Relaxed structures: SrZnAsF

In SrZnAsF, every As atom was replaced by P or Sb. Each began in the structure of SrZnAsF, and the atoms and the lattice relaxed within its symmetry.

SrZnAsF (P4/nmm), relaxed in PBEsol (VASP):
{"group": "P4/nmm", "origin": 2, "cell": {"a": 4.074, "c": 9.028}, "sites": [["As", "2c", 0.25, 0.25, 0.3292], ["F", "2a", 0.25, 0.75, 0], ["Sr", "2c", 0.25, 0.25, 0.8455], ["Zn", "2b", 0.25, 0.75, 0.5]]}

SrZnAsF (P4/nmm), relaxed in PBE (Quantum ESPRESSO):
{"group": "P4/nmm", "origin": 2, "cell": {"a": 4.136, "c": 9.2}, "sites": [["As", "2c", 0.25, 0.25, 0.33], ["F", "2a", 0.25, 0.75, 0], ["Sr", "2c", 0.25, 0.25, 0.8467], ["Zn", "2b", 0.25, 0.75, 0.5]]}

SrZnPF (P4/nmm), relaxed in PBEsol (VASP):
{"group": "P4/nmm", "origin": 2, "cell": {"a": 3.986, "c": 8.917}, "sites": [["F", "2a", 0.25, 0.75, 0], ["P", "2c", 0.25, 0.25, 0.337], ["Sr", "2c", 0.25, 0.25, 0.8396], ["Zn", "2b", 0.25, 0.75, 0.5]]}

SrZnSbF (P4/nmm), relaxed in PBEsol (VASP):
{"group": "P4/nmm", "origin": 2, "cell": {"a": 4.271, "c": 9.333}, "sites": [["F", "2a", 0.25, 0.75, 0], ["Sb", "2c", 0.25, 0.25, 0.3205], ["Sr", "2c", 0.25, 0.25, 0.8603], ["Zn", "2b", 0.25, 0.75, 0.5]]}

SrZnSbF (P4/nmm), relaxed in PBE (Quantum ESPRESSO):
{"group": "P4/nmm", "origin": 2, "cell": {"a": 4.329, "c": 9.529}, "sites": [["F", "2a", 0.25, 0.75, 0], ["Sb", "2c", 0.25, 0.25, 0.3217], ["Sr", "2c", 0.25, 0.25, 0.861], ["Zn", "2b", 0.25, 0.75, 0.5]]}

SrZnSbF (P4/nmm), held on the lattice of SrZnAsF, relaxed in PBEsol (VASP):
{"group": "P4/nmm", "origin": 2, "cell": {"a": 4.074, "c": 9.028}, "sites": [["F", "2a", 0.25, 0.75, 0], ["Sb", "2c", 0.25, 0.25, 0.3135], ["Sr", "2c", 0.25, 0.25, 0.8541], ["Zn", "2b", 0.25, 0.75, 0.5]]}

SrZnSbF (P4/nmm), held on the lattice of SrZnAsF, relaxed in PBE (Quantum ESPRESSO):
{"group": "P4/nmm", "origin": 2, "cell": {"a": 4.137, "c": 9.198}, "sites": [["F", "2a", 0.25, 0.75, 0], ["Sb", "2c", 0.25, 0.25, 0.3149], ["Sr", "2c", 0.25, 0.25, 0.8553], ["Zn", "2b", 0.25, 0.75, 0.5]]}
